Relaxed structures: Sn7Ge9

In Sn7Ge9, one Ge atom in 18 (site 9 of 9) was replaced by Al or Sb. All runs used one cell of 32 atoms, in which the atoms and the lattice relaxed.

Sn7Ge9 (P1), relaxed in HSE06 (our DFT code):
32
Lattice="-0.001 8.5137 0.0003 -1.8894 4.2573 7.2185 14.5962 -2.1301 0.0128" pbc="T T T"
Ge 1.409 0 0.266
Ge 1.408 4.257 0.266
Sn 9.443 2.128 1.197
Sn 9.443 6.385 1.197
Ge 5.455 -0.001 1.429
Ge 5.454 4.256 1.429
Sn 1.907 2.128 1.729
Sn 1.907 6.385 1.729
Ge 11.989 2.128 1.952
Ge 11.989 6.385 1.952
Sn 7.989 4.256 2.152
Sn 7.989 8.513 2.152
Ge 4.454 2.127 2.476
Ge 4.453 6.384 2.476
Ge 12.381 -0.001 3.269
Ge 12.38 4.256 3.269
Sn 0.317 6.385 4.043
Sn 0.317 10.642 4.043
Ge 8.197 4.257 4.718
Ge 8.196 8.514 4.719
Ge 4.458 6.385 5.062
Ge 4.458 10.642 5.062
Sn 10.77 4.256 5.354
Sn 10.77 8.513 5.354
Ge 0.927 4.256 5.476
Ge 0.926 8.513 5.476
Sn 7.042 2.128 5.705
Sn 7.041 6.385 5.705
Ge 3.378 4.256 6.063
Ge 3.377 8.513 6.063
Sn 11.534 6.384 6.962
Sn 11.534 10.641 6.962

Sn7Ge9 (P1), relaxed in LDA (CP2K):
32
Lattice="0.0003 8.4295 0.0008 -1.85 4.2153 7.0592 14.2794 -2.1068 0.008" pbc="T T T"
Ge 1.385 0 0.266
Ge 1.385 4.215 0.266
Sn 9.235 2.109 1.179
Sn 9.235 6.323 1.179
Ge 5.324 0 1.397
Ge 5.325 4.215 1.398
Sn 1.862 2.108 1.688
Sn 1.862 6.322 1.688
Ge 11.741 2.109 1.92
Ge 11.741 6.324 1.921
Sn 7.823 4.216 2.089
Sn 7.823 8.431 2.089
Ge 4.365 2.107 2.415
Ge 4.365 6.322 2.415
Ge 12.099 0.001 3.177
Ge 12.099 4.216 3.177
Sn 0.303 6.323 3.955
Sn 0.304 10.537 3.955
Ge 8.019 4.216 4.628
Ge 8.019 8.43 4.628
Ge 4.344 6.322 4.949
Ge 4.345 10.537 4.949
Ge 0.91 4.215 5.341
Sn 10.548 4.216 5.252
Ge 0.91 8.43 5.342
Sn 10.548 8.431 5.252
Sn 6.879 2.108 5.57
Sn 6.879 6.323 5.571
Ge 3.318 4.215 5.923
Ge 3.318 8.43 5.923
Sn 11.282 6.323 6.794
Sn 11.282 10.538 6.794

Al substituting for Ge (site 9 of 9) in Sn7Ge9 (P1), 1 in 18, relaxed in r2SCAN (our DFT code):
32
Lattice="0.0043 8.5046 -0.0203 -1.8906 4.2343 7.1975 14.6713 -2.1189 0.0301" pbc="T T T"
Ge 1.437 -0.011 0.271
Ge 1.433 4.263 0.268
Sn 9.501 2.169 1.181
Sn 9.5 6.332 1.168
Ge 5.492 0.004 1.436
Ge 5.461 4.251 1.398
Sn 1.932 2.125 1.729
Sn 1.97 6.384 1.725
Ge 12.052 6.365 1.947
Ge 12.046 2.13 1.96
Sn 8.054 8.509 2.123
Sn 7.969 4.262 2.169
Ge 4.481 2.126 2.476
Ge 4.507 6.382 2.466
Ge 12.427 -0.001 3.267
Ge 12.488 4.25 3.265
Sn 0.343 6.364 4.013
Sn 0.303 10.624 4.006
Al 8.298 4.23 4.749
Ge 8.239 8.491 4.722
Ge 4.463 10.604 5.041
Ge 4.458 6.385 5.051
Sn 10.865 4.239 5.336
Sn 10.817 8.491 5.342
Ge 0.928 8.5 5.446
Ge 0.954 4.24 5.463
Sn 7.041 6.358 5.648
Sn 7.041 2.129 5.665
Ge 3.408 4.239 6.047
Ge 3.366 8.5 6.024
Sn 11.64 6.36 6.965
Sn 11.647 10.629 6.952

Al substituting for Ge (site 9 of 9) in Sn7Ge9 (P1), 1 in 18, relaxed in PBEsol (our DFT code):
32
Lattice="0.0016 8.4929 -0.008 -1.8826 4.2393 7.1784 14.6198 -2.1206 0.0324" pbc="T T T"
Ge 1.439 -0.011 0.268
Ge 1.435 4.258 0.273
Sn 9.486 2.174 1.178
Sn 9.48 6.314 1.176
Ge 5.472 0.004 1.434
Ge 5.429 4.244 1.402
Sn 1.916 2.12 1.73
Sn 1.96 6.375 1.732
Ge 12.021 2.128 1.967
Ge 12.022 6.361 1.961
Sn 8.029 0.003 2.12
Sn 7.933 4.244 2.173
Ge 4.465 2.12 2.476
Ge 4.497 6.374 2.474
Ge 12.368 0.001 3.258
Ge 12.433 4.244 3.256
Sn 0.332 6.36 4.008
Sn 0.285 10.617 4.009
Ge 8.207 8.488 4.712
Al 8.269 4.239 4.756
Ge 4.43 6.383 5.047
Ge 4.436 10.596 5.042
Sn 10.831 4.24 5.334
Ge 0.958 4.239 5.442
Ge 0.928 8.493 5.43
Sn 10.772 8.488 5.351
Sn 7.007 2.126 5.647
Sn 7.005 6.361 5.64
Ge 3.403 4.239 6.04
Ge 3.356 8.495 6.019
Sn 11.609 10.619 6.947
Sn 11.605 6.357 6.953

Al substituting for Ge (site 9 of 9) in Sn7Ge9 (P1), 1 in 18, relaxed in HSE06 (our DFT code):
32
Lattice="-0.0005 8.5403 -0.0008 -1.8864 4.2695 7.1712 14.6753 -2.1359 0.0392" pbc="T T T"
Ge 1.431 -0.01 0.274
Ge 1.429 4.281 0.281
Sn 9.493 2.174 1.199
Sn 9.49 6.366 1.2
Ge 5.499 0.002 1.436
Ge 5.464 4.268 1.411
Sn 1.924 2.131 1.718
Sn 1.96 6.409 1.723
Ge 12.045 2.142 1.962
Ge 12.047 6.397 1.962
Sn 8.056 8.542 2.149
Sn 7.977 4.267 2.176
Ge 4.475 2.132 2.463
Ge 4.5 6.407 2.466
Ge 12.429 0.001 3.26
Ge 12.486 4.267 3.266
Sn 0.342 6.401 4.006
Sn 0.3 10.678 4.009
Al 8.319 4.269 4.766
Ge 8.246 8.538 4.753
Ge 4.467 6.42 5.046
Ge 4.469 10.66 5.043
Sn 10.887 4.27 5.348
Ge 0.953 4.266 5.437
Ge 0.926 8.543 5.429
Sn 10.83 8.539 5.362
Sn 7.053 2.146 5.641
Sn 7.05 6.39 5.64
Ge 3.412 4.266 6.025
Ge 3.371 8.543 6.012
Sn 11.643 6.397 6.946
Sn 11.643 10.681 6.942

Al substituting for Ge (site 9 of 9) in Sn7Ge9 (P1), 1 in 18, relaxed in LDA (CP2K):
32
Lattice="0.0041 8.3587 -0.0178 -1.856 4.1635 7.0667 14.3837 -2.0828 0.0243" pbc="T T T"
Ge 1.404 -0.011 0.268
Ge 1.4 4.19 0.267
Sn 9.299 6.223 1.142
Sn 9.299 2.13 1.155
Ge 5.388 0.003 1.41
Ge 5.356 4.177 1.373
Sn 1.889 2.088 1.701
Sn 1.927 6.274 1.698
Ge 11.804 2.095 1.916
Ge 11.81 6.257 1.904
Sn 7.82 4.187 2.129
Sn 7.903 8.361 2.082
Ge 4.393 2.089 2.431
Ge 4.42 6.272 2.423
Ge 12.18 0.001 3.197
Ge 12.239 4.178 3.198
Sn 0.336 6.255 3.933
Sn 0.296 10.443 3.928
Ge 8.083 8.348 4.636
Al 8.139 4.162 4.665
Ge 4.372 6.277 4.961
Ge 4.377 10.422 4.952
Sn 10.661 4.169 5.244
Sn 10.618 8.348 5.251
Ge 0.904 8.355 5.341
Ge 0.931 4.168 5.357
Sn 6.904 6.254 5.55
Sn 6.904 2.094 5.564
Ge 3.344 4.167 5.938
Ge 3.3 8.354 5.915
Sn 11.402 6.253 6.828
Sn 11.408 10.448 6.816

Sb substituting for Ge (site 9 of 9) in Sn7Ge9 (P1), 1 in 18, relaxed in r2SCAN (our DFT code):
32
Lattice="0.0006 8.6662 0.0007 -1.8997 4.3336 7.224 14.6456 -2.1655 0.0033" pbc="T T T"
Ge 1.434 -0.008 0.278
Ge 1.43 4.341 0.28
Sn 9.506 2.135 1.245
Sn 9.503 6.533 1.242
Ge 5.445 0.002 1.417
Ge 5.418 4.331 1.408
Sn 1.894 2.166 1.713
Sn 1.926 6.5 1.721
Ge 12.071 2.158 1.977
Sn 8.003 4.332 1.974
Ge 12.071 6.511 1.977
Sn 7.99 8.668 2.132
Ge 4.461 2.159 2.447
Ge 4.482 6.507 2.453
Ge 12.428 0.003 3.244
Ge 12.456 4.333 3.2
Sn 0.327 6.497 4.048
Sn 0.311 10.836 4.056
Sb 8.247 4.334 4.748
Ge 8.232 8.667 4.723
Ge 4.399 6.505 5.049
Ge 4.395 10.829 5.045
Sn 11.027 4.335 5.406
Sn 10.822 8.669 5.352
Ge 0.92 4.333 5.47
Ge 0.903 8.667 5.466
Sn 6.965 6.622 5.763
Sn 6.962 10.712 5.76
Ge 3.356 8.667 6.047
Ge 3.377 4.333 6.06
Sn 11.59 6.545 6.973
Sn 11.593 10.791 6.973

Sb substituting for Ge (site 9 of 9) in Sn7Ge9 (P1), 1 in 18, relaxed in PBEsol (our DFT code):
32
Lattice="0 8.6575 0.0003 -1.8923 4.329 7.1799 14.6055 -2.1643 0.0085" pbc="T T T"
Ge 1.432 -0.007 0.274
Ge 1.427 4.336 0.277
Sn 9.489 2.129 1.251
Sn 9.49 6.533 1.25
Ge 5.416 0.001 1.408
Ge 5.397 4.327 1.4
Sn 1.892 2.163 1.705
Sn 1.922 6.493 1.711
Ge 12.043 2.154 1.981
Sn 7.979 4.331 1.954
Ge 12.047 6.504 1.981
Sn 7.954 8.66 2.114
Ge 4.455 2.157 2.43
Ge 4.474 6.499 2.437
Ge 12.402 0.002 3.226
Ge 12.422 4.328 3.18
Sn 0.323 6.49 4.025
Sn 0.312 10.825 4.035
Sb 8.219 4.326 4.728
Ge 8.209 8.657 4.701
Ge 4.381 6.497 5.02
Ge 4.376 10.818 5.016
Sn 10.79 8.659 5.319
Ge 0.93 4.33 5.431
Sn 10.989 4.33 5.379
Ge 0.91 8.656 5.426
Sn 6.937 6.614 5.735
Sn 6.932 10.697 5.734
Ge 3.378 4.328 6.016
Ge 3.356 8.657 6.004
Sn 11.563 6.541 6.937
Sn 11.566 10.777 6.935

Sb substituting for Ge (site 9 of 9) in Sn7Ge9 (P1), 1 in 18, relaxed in LDA (CP2K):
32
Lattice="0.001 8.5145 0.0012 -1.8599 4.258 7.0783 14.3599 -2.127 0.0084" pbc="T T T"
Ge 1.402 -0.008 0.273
Ge 1.399 4.265 0.275
Sn 9.304 2.1 1.223
Sn 9.299 6.417 1.221
Ge 5.344 0.003 1.391
Ge 5.315 4.256 1.383
Sn 1.862 2.127 1.677
Sn 1.894 6.385 1.686
Ge 11.824 2.121 1.942
Sn 7.851 4.256 1.942
Ge 11.823 6.399 1.94
Sn 7.842 8.518 2.093
Ge 4.379 2.121 2.398
Ge 4.401 6.394 2.405
Ge 12.213 4.259 3.139
Ge 12.187 0.003 3.183
Sn 0.328 6.383 3.956
Sn 0.314 10.647 3.964
Ge 8.078 8.516 4.636
Sb 8.09 4.259 4.667
Ge 4.312 10.639 4.948
Ge 4.315 6.391 4.951
Sn 10.824 4.261 5.315
Ge 0.89 8.515 5.347
Sn 10.622 8.518 5.261
Ge 0.906 4.257 5.351
Sn 6.829 6.511 5.656
Sn 6.827 10.521 5.654
Ge 3.32 4.257 5.938
Ge 3.299 8.516 5.926
Sn 11.359 6.431 6.835
Sn 11.362 10.605 6.834
